Relaxed structures: TiFe

The outermost plane of Fe on both faces of a (110) film of TiFe was replaced by Co, Ru or Os. The film has 8 atoms in its cell. They relaxed, at the in-plane lattice that an earlier step gave it.

A (110) film of TiFe, about 8 Å thick, relaxed in PBEsol:
8
Lattice="4.1246 0 0 0 2.9165 0 0 0 19.1869" pbc="T T F"
Ti 2.062 0 6.489
Fe 0 1.458 6.66
Ti 0 0 8.549
Fe 2.062 1.458 8.55
Ti 2.062 0 10.637
Fe 0 1.458 10.637
Fe 2.062 1.458 12.527
Ti 0 0 12.698

A (110) film of TiFe, about 8 Å thick, with Co for the outermost Fe, relaxed in PBEsol:
8
Lattice="4.1246 0 0 0 2.9165 0 0 0 19.2078" pbc="T T F"
Ti 2.062 0 6.452
Co 0 1.458 6.699
Fe 2.062 1.458 8.533
Ti 0 0 8.574
Ti 2.062 0 10.634
Fe 0 1.458 10.675
Co 2.062 1.458 12.509
Ti 0 0 12.756

A (110) film of TiFe, about 8 Å thick, with Ru for the outermost Fe, relaxed in PBEsol:
8
Lattice="4.1246 0 0 0 2.9165 0 0 0 19.2078" pbc="T T F"
Ti 2.062 0 6.409
Ru 0 1.458 6.527
Ti 0 0 8.583
Fe 2.062 1.458 8.553
Ti 2.062 0 10.625
Fe 0 1.458 10.655
Ru 2.062 1.458 12.681
Ti 0 0 12.798

A (110) film of TiFe, about 8 Å thick, with Os for the outermost Fe, relaxed in PBEsol:
8
Lattice="4.1246 0 0 0 2.9165 0 0 0 19.2078" pbc="T T F"
Ti 2.062 0 6.379
Os 0 1.458 6.507
Ti 0 0 8.583
Fe 2.062 1.458 8.553
Ti 2.062 0 10.625
Fe 0 1.458 10.655
Os 2.062 1.458 12.701
Ti 0 0 12.829
